Relaxed structures: Si3C2Ge

One point defect at a time was put into Si3C2Ge: Ge-on-C antisite (site 2 of 2); Ge vacancy; Si interstitial. The perfect cell has 24 atoms. Its lattice was held, and the atoms relaxed.

A neutral Ge-on-C antisite (site 2 of 2) in Si3C2Ge (P3m1), 24-atom cell, relaxed in PBEsol (GPAW):
24
Lattice="3.2727 -5.6686 0 -6.5455 0 0 0 0 -8.9016" pbc="T T T"
C -3.283 -3.775 -7.729
C 0.006 -3.775 -7.73
C -4.911 -0.955 -7.729
C -1.639 -0.945 -7.289
Si 1.634 -2.835 -7.105
Si -3.244 -5.651 -7.015
Si -0.034 -5.651 -7.015
Si -1.639 -2.871 -7.014
Si 1.624 -2.85 -4.811
Si -3.185 -5.621 -4.695
Si -0.083 -5.629 -4.694
Si -1.643 -2.918 -4.693
Si 1.637 -4.723 -3.586
Si -3.303 -1.904 -3.589
Si 0.011 -1.894 -3.588
Si -1.631 -4.716 -3.385
Ge 1.634 -4.533 -1.237
Ge -3.44 -1.986 -1.238
Ge 0.163 -1.986 -1.238
Ge -1.64 -4.725 -1.065
C -3.277 -3.778 -0.396
C -0.001 -3.779 -0.396
C -4.911 -0.949 -0.396
Ge -1.638 -0.945 -0.357

A neutral Ge vacancy in Si3C2Ge (P3m1), 24-atom cell, relaxed in PBEsol (GPAW):
{"group": "P3m1", "cell": {"a": 6.545, "c": 8.902}, "sites": [["C", "1c", "2/3", "1/3", 0.0505], ["C", "1c", "2/3", "1/3", 0.8718], ["C", "3d", 0.1673, 0.3346, 0.8792], ["C", "3d", 0.1716, 0.3433, 0.0577], ["Ge", "3d", 0.3349, 0.1675, 0.136], ["Si", "1a", 0, 0, 0.5341], ["Si", "1a", 0, 0, 0.8065], ["Si", "1b", "1/3", "2/3", 0.1465], ["Si", "3d", 0.0025, 0.5012, 0.8026], ["Si", "3d", 0.0772, 0.5386, 0.537], ["Si", "3d", 0.3615, 0.1808, 0.4096]]}

A neutral Si interstitial in Si3C2Ge (P3m1), 24-atom cell, relaxed in PBEsol (GPAW):
25
Lattice="3.2727 -5.6686 0 -6.5455 0 0 0 0 -8.9016" pbc="T T T"
C -1.488 -0.813 -7.697
C -3.123 -3.66 -7.591
C -4.741 -0.845 -7.611
C 0.153 -3.653 -7.459
Si -4.73 -2.718 -6.957
Si -3.105 -5.603 -6.943
Si 0.177 -5.561 -6.939
Si -1.487 -2.674 -6.94
Si -1.56 -4.967 -4.935
Si -0.068 -1.204 -4.895
Si -2.26 -0.183 -4.757
Si -2.191 -2.661 -4.693
Si -4.574 -2.675 -4.647
Si 1.137 -4.191 -3.184
Si -3.867 -0.998 -3.22
Ge -2.807 -5.505 -2.927
Si -0.922 -3.203 -2.836
Ge -3.126 -1.764 -1.037
Ge 0.126 -1.787 -1.026
Si -1.49 -4.562 -0.879
Ge 1.741 -4.567 -0.921
C -4.737 -0.779 -0.252
C -1.499 -0.813 -0.328
C -3.1 -3.683 -0.246
C 0.086 -3.679 -0.107
